Relaxed structures: Cd4HgTe5

Biaxial strain was applied to Cd4HgTe5 in the (001) plane. Positive strain is tensile. The atoms and the rest of the lattice relaxed, so that the only stress is the imposed one.

Cd4HgTe5 (I-4), -1% biaxial strain in the (001) plane, relaxed in PBEsol:
{"group": "I-4", "cell": {"a": 10.164, "c": 6.58}, "sites": [["Cd", "8g", 0.0999, 0.8, 0.2503], ["Hg", "2d", 0, 0.5, 0.75], ["Te", "2b", 0, 0, 0.5], ["Te", "8g", 0.1003, 0.2994, 0.0005]]}

Cd4HgTe5 (I-4), +1% biaxial strain in the (001) plane, relaxed in PBEsol:
{"group": "I-4", "cell": {"a": 10.369, "c": 6.404}, "sites": [["Cd", "8g", 0.1, 0.8001, 0.2501], ["Hg", "2d", 0, 0.5, 0.75], ["Te", "2b", 0, 0, 0.5], ["Te", "8g", 0.1003, 0.2995, 0.0007]]}

Cd4HgTe5 (I-4), +2% biaxial strain in the (001) plane, relaxed in PBEsol:
{"group": "I-4", "cell": {"a": 10.472, "c": 6.313}, "sites": [["Cd", "8g", 0.1, 0.8001, 0.25], ["Hg", "2d", 0, 0.5, 0.75], ["Te", "2b", 0, 0, 0.5], ["Te", "8g", 0.1003, 0.2996, 0.0008]]}

Cd4HgTe5 (I-4), +2% biaxial strain in the (001) plane, other dimensions held, relaxed in PBEsol:
{"group": "I-4", "cell": {"a": 10.472, "c": 6.492}, "sites": [["Cd", "8g", 0.1, 0.8001, 0.2501], ["Hg", "2d", 0, 0.5, 0.75], ["Te", "2b", 0, 0, 0.5], ["Te", "8g", 0.1003, 0.2996, 0.0006]]}
